Relaxed structures: ScTaB4

One point defect at a time was put into ScTaB4: Sc vacancy; Ta vacancy; C interstitial. The perfect cell has 24 atoms. Its lattice was held, and the atoms relaxed.

A neutral Sc vacancy in ScTaB4 (Pmmm), 24-atom cell, relaxed in PBEsol (VASP):
{"group": "Fmmm", "cell": {"a": 6.717, "b": 10.716, "c": 12.335}, "sites": [["B", "16k", 0.25, 0.1673, 0.25], ["B", "16o", 0.2458, 0.166, 0], ["B", "32p", 0.2493, 0.0841, 0.1243], ["Sc", "4b", 0, 0, 0.5], ["Sc", "8i", 0, 0, 0.2475], ["Ta", "16m", 0, 0.2498, 0.1234]]}

A neutral Ta vacancy in ScTaB4 (Pmmm), 24-atom cell, relaxed in PBEsol (VASP):
{"group": "Fmmm", "cell": {"a": 6.717, "b": 10.716, "c": 12.335}, "sites": [["B", "16k", 0.25, 0.1648, 0.25], ["B", "16o", 0.2435, 0.1663, 0], ["B", "32p", 0.2485, 0.0816, 0.1243], ["Sc", "16m", 0, 0.249, 0.3756], ["Ta", "4a", 0, 0, 0], ["Ta", "8i", 0, 0, 0.2503]]}

A neutral C interstitial in ScTaB4 (Pmmm), 24-atom cell, relaxed in PBEsol (VASP):
25
Lattice="0 3.3584 5.3578 0 -3.3584 5.3578 6.1674 -3.3584 0" pbc="T T T"
B 3.164 -1.679 1.76
Ta 4.55 -3.279 2.737
Ta 1.504 -0.049 2.681
B 3.026 -1.679 3.572
B 6.153 -1.679 3.585
B 6.053 -5.038 3.72
B 1.585 1.679 4.326
B 4.58 -5.038 4.53
B 1.488 -1.679 4.477
B 4.607 -1.679 4.503
Sc 3.103 -3.317 5.332
Sc 3.103 -0.041 5.332
Sc 6.164 -3.302 5.423
Sc 6.164 -0.056 5.423
B 1.886 1.679 5.956
B 4.65 -5.038 6.284
B 1.495 -1.679 6.28
B 4.457 -1.679 6.294
C 0.783 1.679 6.782
B 6.152 -5.038 7.173
B 2.994 -1.679 7.155
B 5.709 -1.679 7.395
Ta 1.504 0.049 8.039
Ta 4.55 -3.437 8.095
B 3.085 -1.679 8.882
